Tetragonal Mn2CdSi from first principles

The starting structure is that of TiAl (P4/mmm), with Ti replaced by Mn and Al replaced by equal parts of Cd and Si in one ordered arrangement.

Method
GPAW relaxed the cell in PBEsol, with GPAW's PBE PAW data sets, plane waves to 550 eV, Gaussian smearing of 0.1 eV. A copy was also relaxed with the machine-learned potential PET-OMat-S.

Computing times, on virtual CPUs of a shared server
Method | k-points | One run
PBEsol (GPAW) | 15×15×6 | 3.1 min on 2 CPUs
PET-OMat-S | n/a | under 1 s on 1 CPU
One run is the wall time to compute the 4-atom cell from scratch, at fixed geometry with those k-points, plus any analysis of its bands, orbitals and charges, which differs between methods.

The density of states is a broadened average over interpolated bands, and can be 20% or more from the value at the Fermi level itself. The formation energy's elemental references include antiferromagnetic fcc Mn. The Fermi velocity is from interpolated bands, which at times puts it 10 to 20% too low. Bulk Mn2CdSi was computed with parallel spins. At its relaxed geometry under PBEsol, the lower of two antiparallel starts ends within 15 meV per magnetic atom, so the true order is left open.

Structure
The crystal is tetragonal, P4/mmm (No. 123), with a = 2.730 Å, c = 7.174 Å. Its sites are Si 1b (0, 0, 1/2); Mn 2h (1/2, 1/2, 0.291); Cd 1a (0, 0, 0).

Properties
Property | Method and value
Formation energy (eV/atom) | PBEsol gives −0.028, PET-OMat-S gives −0.034
Spin moment per atom (μB) | PBEsol gives 1.11
Volume per atom (Å³) | PBEsol gives 13.37, PET-OMat-S gives 14.03
Bulk modulus (GPa) | PET-OMat-S gives 115
Density of states at E_F (states/eV per atom) | PBEsol gives 0.56
Highest phonon at Γ (cm⁻¹) | PBEsol gives 379, PET-OMat-S gives 330
Mean Fermi velocity (10⁵ m/s) | PBEsol gives 3.8

It has no band gap in PBEsol, and the states at the Fermi level are mainly Mn d.

Stability
At 0 K, PBEsol finds no imaginary vibration at the zone centre.